Crystal record: CdCu2S2 (I4/mmm)

CdCu2S2 was built from BaCu2S2 (I4/mmm) by replacing Ba by Cd.

How was it computed?
We optimised the atoms and lattice with plane-wave r2SCAN in VASP, keeping the symmetry. We then ran WC (Quantum ESPRESSO) on the result. For comparison we relaxed it with PBEsol (VASP) and the machine-learned potential PET-OMat-S.

Computing times, on virtual CPUs of a shared server
Method | k-points | One run
r2SCAN (VASP) | 9×9×9 | not given
r2SCAN (GPAW) | 9×9×9 | 5.6 min on 8 CPUs
PBEsol (VASP) | 9×9×9 | not given
WC (Quantum ESPRESSO) | 9×9×9 | not given
r2SCAN+rVV10 (VASP) | 9×9×9 | not given
PET-OMat-S | n/a | under 1 s on 1 CPU
One run is the wall time to compute the 5-atom cell from scratch, at fixed geometry with those k-points, plus any analysis of its bands, orbitals and charges, which differs between methods.

A machine-learned potential finds that this structure, once disturbed, distorts and gains at least 169 meV per atom. The density of states is a broadened average over interpolated bands, and can be 20% or more from the value at the Fermi level itself. The formation energy's elemental references include the S8 molecule.

Where are the atoms?
The crystal is tetragonal (I4/mmm). Its primitive cell in extended XYZ format, in Å:
5
Lattice="0 -3.6095 0 -3.6095 0 0 1.8047 -1.8047 -6.3691" pbc="T T T"
S 0 -3.609 -4.73
S -1.805 -1.805 -1.639
Cu -1.805 -3.609 -3.185
Cu 0 -1.805 -3.185
Cd 0 0 0

What is known of its stability?
At 0 K, PBEsol finds no imaginary vibration at the zone centre, though PET-OMat-S finds it unstable against strain.

What does the calculation predict?
Property | r2SCAN | PBEsol | PET-OMat-S | WC
Formation energy (eV/atom) | −0.206 | −0.137 | −0.125 | n/a
Volume per atom (Å³) | 16.60 | 16.16 | 17.08 | n/a
Density of states at E_F (states/eV per atom) | 0.27 | 0.37 | n/a | 0.40
Highest phonon at Γ (cm⁻¹) | n/a | 279 | 256 | n/a

It has no band gap in r2SCAN, and the states at the Fermi level are mainly Cu d and S p.